Relaxed structures: YGaAl2N4

A uniaxial stress strained YGaAl2N4 along [100]. Positive strain is tensile. Indices refer to the conventional cell of the ordered crystal (C2/m). The atoms and the rest of the lattice relaxed, so that the only stress is the imposed one.

YGaAl2N4 (C2/m), -1% uniaxial strain along [100], relaxed in r2SCAN (VASP):
{"group": "C2/m", "cell": {"a": 10.09, "b": 3.054, "c": 5.351, "beta": 99.46}, "sites": [["Al", "4i", 0.2433, 0.5, 0.2346], ["Ga", "2a", 0, 0, 0], ["N", "4i", 0.1338, 0.5, 0.8938], ["N", "4i", 0.1417, 0, 0.3582], ["Y", "2d", 0, 0.5, 0.5]]}

YGaAl2N4 (C2/m), -1% uniaxial strain along [100], relaxed in PBEsol (VASP):
{"group": "C2/m", "cell": {"a": 10.077, "b": 3.063, "c": 5.31, "beta": 99.64}, "sites": [["Al", "4i", 0.2449, 0.5, 0.2392], ["Ga", "2a", 0, 0, 0], ["N", "4i", 0.1335, 0.5, 0.8956], ["N", "4i", 0.142, 0, 0.3636], ["Y", "2d", 0, 0.5, 0.5]]}

YGaAl2N4 (C2/m), -1% uniaxial strain along [100], relaxed in LDA (CP2K):
{"group": "C2/m", "cell": {"a": 10.009, "b": 3.04, "c": 5.262, "beta": 99.66}, "sites": [["Al", "4i", 0.2449, 0.5, 0.2396], ["Ga", "2a", 0, 0, 0], ["N", "4i", 0.1338, 0.5, 0.8958], ["N", "4i", 0.1421, 0, 0.3642], ["Y", "2d", 0, 0.5, 0.5]]}

YGaAl2N4 (C2/m), -0.5% uniaxial strain along [100], relaxed in r2SCAN (VASP):
{"group": "C2/m", "cell": {"a": 10.141, "b": 3.057, "c": 5.334, "beta": 99.65}, "sites": [["Al", "4i", 0.2436, 0.5, 0.2364], ["Ga", "2a", 0, 0, 0], ["N", "4i", 0.1338, 0.5, 0.8946], ["N", "4i", 0.142, 0, 0.3601], ["Y", "2d", 0, 0.5, 0.5]]}

YGaAl2N4 (C2/m), -0.5% uniaxial strain along [100], relaxed in PBEsol (VASP):
{"group": "C2/m", "cell": {"a": 10.128, "b": 3.063, "c": 5.301, "beta": 99.75}, "sites": [["Al", "4i", 0.2449, 0.5, 0.2399], ["Ga", "2a", 0, 0, 0], ["N", "4i", 0.1335, 0.5, 0.8958], ["N", "4i", 0.142, 0, 0.3643], ["Y", "2d", 0, 0.5, 0.5]]}

YGaAl2N4 (C2/m), -0.5% uniaxial strain along [100], relaxed in LDA (CP2K):
{"group": "C2/m", "cell": {"a": 10.06, "b": 3.04, "c": 5.253, "beta": 99.78}, "sites": [["Al", "4i", 0.2449, 0.5, 0.2403], ["Ga", "2a", 0, 0, 0], ["N", "4i", 0.1339, 0.5, 0.896], ["N", "4i", 0.1422, 0, 0.3649], ["Y", "2d", 0, 0.5, 0.5]]}

YGaAl2N4 (C2/m), +0.5% uniaxial strain along [100], relaxed in r2SCAN (VASP):
{"group": "C2/m", "cell": {"a": 10.243, "b": 3.058, "c": 5.313, "beta": 99.95}, "sites": [["Al", "4i", 0.2436, 0.5, 0.2385], ["Ga", "2a", 0, 0, 0], ["N", "4i", 0.1338, 0.5, 0.8953], ["N", "4i", 0.1422, 0, 0.3622], ["Y", "2d", 0, 0.5, 0.5]]}

YGaAl2N4 (C2/m), +0.5% uniaxial strain along [100], relaxed in PBEsol (VASP):
{"group": "C2/m", "cell": {"a": 10.23, "b": 3.062, "c": 5.285, "beta": 100.01}, "sites": [["Al", "4i", 0.2448, 0.5, 0.2413], ["Ga", "2a", 0, 0, 0], ["N", "4i", 0.1336, 0.5, 0.8961], ["N", "4i", 0.1421, 0, 0.3655], ["Y", "2d", 0, 0.5, 0.5]]}

YGaAl2N4 (C2/m), +0.5% uniaxial strain along [100], relaxed in LAK (VASP) (doubtful: the cells may differ in a second way, such as a distortion that only some of them made, so their differences needn't come from the stated change):
{"group": "C2/m", "cell": {"a": 10.213, "b": 3.048, "c": 5.436, "beta": 99.13}, "sites": [["Al", "4i", 0.2407, 0.5, 0.2256], ["Ga", "2a", 0, 0, 0], ["N", "4i", 0.1352, 0.5, 0.8884], ["N", "4i", 0.1397, 0, 0.3474], ["Y", "2d", 0, 0.5, 0.5]]}

YGaAl2N4 (C2/m), +0.5% uniaxial strain along [100], relaxed in LDA (CP2K):
{"group": "C2/m", "cell": {"a": 10.161, "b": 3.039, "c": 5.238, "beta": 100.04}, "sites": [["Al", "4i", 0.2448, 0.5, 0.2417], ["Ga", "2a", 0, 0, 0], ["N", "4i", 0.1339, 0.5, 0.8964], ["N", "4i", 0.1422, 0, 0.3662], ["Y", "2d", 0, 0.5, 0.5]]}

YGaAl2N4 (C2/m), +1% uniaxial strain along [100], relaxed in r2SCAN (VASP):
{"group": "C2/m", "cell": {"a": 10.294, "b": 3.059, "c": 5.303, "beta": 100.11}, "sites": [["Al", "4i", 0.2436, 0.5, 0.2395], ["Ga", "2a", 0, 0, 0], ["N", "4i", 0.1338, 0.5, 0.8957], ["N", "4i", 0.1423, 0, 0.3631], ["Y", "2d", 0, 0.5, 0.5]]}

YGaAl2N4 (C2/m), +1% uniaxial strain along [100], relaxed in PBEsol (VASP):
{"group": "C2/m", "cell": {"a": 10.281, "b": 3.062, "c": 5.278, "beta": 100.15}, "sites": [["Al", "4i", 0.2448, 0.5, 0.2419], ["Ga", "2a", 0, 0, 0], ["N", "4i", 0.1336, 0.5, 0.8963], ["N", "4i", 0.1421, 0, 0.366], ["Y", "2d", 0, 0.5, 0.5]]}

YGaAl2N4 (C2/m), +1% uniaxial strain along [100], relaxed in LAK (VASP) (doubtful: the cells may differ in a second way, such as a distortion that only some of them made, so their differences needn't come from the stated change):
{"group": "C2/m", "cell": {"a": 10.263, "b": 3.055, "c": 5.401, "beta": 99.44}, "sites": [["Al", "4i", 0.2417, 0.5, 0.2299], ["Ga", "2a", 0, 0, 0], ["N", "4i", 0.1349, 0.5, 0.8905], ["N", "4i", 0.1407, 0, 0.3521], ["Y", "2d", 0, 0.5, 0.5]]}

YGaAl2N4 (C2/m), +1% uniaxial strain along [100], relaxed in LDA (CP2K):
{"group": "C2/m", "cell": {"a": 10.212, "b": 3.039, "c": 5.231, "beta": 100.18}, "sites": [["Al", "4i", 0.2447, 0.5, 0.2423], ["Ga", "2a", 0, 0, 0], ["N", "4i", 0.1339, 0.5, 0.8966], ["N", "4i", 0.1422, 0, 0.3667], ["Y", "2d", 0, 0.5, 0.5]]}

YGaAl2N4 (C2/m), +1% uniaxial strain along [100], other dimensions held, relaxed in r2SCAN (VASP):
{"group": "C2/m", "cell": {"a": 10.294, "b": 3.057, "c": 5.325, "beta": 99.88}, "sites": [["Al", "4i", 0.2432, 0.5, 0.2379], ["Ga", "2a", 0, 0, 0], ["N", "4i", 0.1339, 0.5, 0.8949], ["N", "4i", 0.1421, 0, 0.3616], ["Y", "2d", 0, 0.5, 0.5]]}

YGaAl2N4 (C2/m), +1% uniaxial strain along [100], other dimensions held, relaxed in PBEsol (VASP):
{"group": "C2/m", "cell": {"a": 10.281, "b": 3.062, "c": 5.294, "beta": 99.97}, "sites": [["Al", "4i", 0.2445, 0.5, 0.2411], ["Ga", "2a", 0, 0, 0], ["N", "4i", 0.1336, 0.5, 0.8959], ["N", "4i", 0.142, 0, 0.3654], ["Y", "2d", 0, 0.5, 0.5]]}

YGaAl2N4 (C2/m), +1% uniaxial strain along [100], other dimensions held, relaxed in LDA (CP2K):
{"group": "C2/m", "cell": {"a": 10.212, "b": 3.039, "c": 5.246, "beta": 100.01}, "sites": [["Al", "4i", 0.2445, 0.5, 0.2416], ["Ga", "2a", 0, 0, 0], ["N", "4i", 0.1339, 0.5, 0.8962], ["N", "4i", 0.1422, 0, 0.3662], ["Y", "2d", 0, 0.5, 0.5]]}
